Relaxed structures: BP

In BP, one B atom in 18 was replaced by Fe or Ga. All runs used one cell of 36 atoms, in which the atoms and the lattice relaxed.

Fe substituting for B in BP (P63mc), 1 in 18, spin-polarized, relaxed in PBE (VASP):
{"group": "R3m", "cell": {"a": 9.638, "c": 16.087}, "sites": [["B", "3a", 0, 0, 0.6122], ["B", "3a", 0, 0, 0.9441], ["B", "9b", 0.1076, 0.5538, 0.7749], ["B", "9b", 0.1089, 0.5544, 0.1146], ["B", "9b", 0.1102, 0.5551, 0.4445], ["B", "18c", 0.0002, 0.3335, 0.6116], ["Fe", "3a", 0, 0, 0.2799], ["P", "3a", 0, 0, 0.0686], ["P", "3a", 0, 0, 0.4136], ["P", "3a", 0, 0, 0.7365], ["P", "9b", 0.0993, 0.5497, 0.897], ["P", "9b", 0.1097, 0.5549, 0.2376], ["P", "9b", 0.1106, 0.5553, 0.5691], ["P", "18c", 0.0005, 0.3353, 0.0687]]}

Ga substituting for B in BP (P63mc), 1 in 18, relaxed in PBE (VASP):
{"group": "R3m", "cell": {"a": 9.709, "c": 16.101}, "sites": [["B", "3a", 0, 0, 0.2788], ["B", "3a", 0, 0, 0.6109], ["B", "9b", 0.1071, 0.5536, 0.4413], ["B", "9b", 0.1083, 0.5542, 0.7815], ["B", "9b", 0.1105, 0.5552, 0.1112], ["B", "18c", 0.0008, 0.3366, 0.9445], ["Ga", "3a", 0, 0, 0.9452], ["P", "3a", 0, 0, 0.0837], ["P", "3a", 0, 0, 0.4033], ["P", "3a", 0, 0, 0.7359], ["P", "9b", 0.0863, 0.5432, 0.5634], ["P", "9b", 0.1082, 0.5541, 0.905], ["P", "9b", 0.1104, 0.5552, 0.2359], ["P", "18c", 0.0002, 0.3351, 0.7352]]}
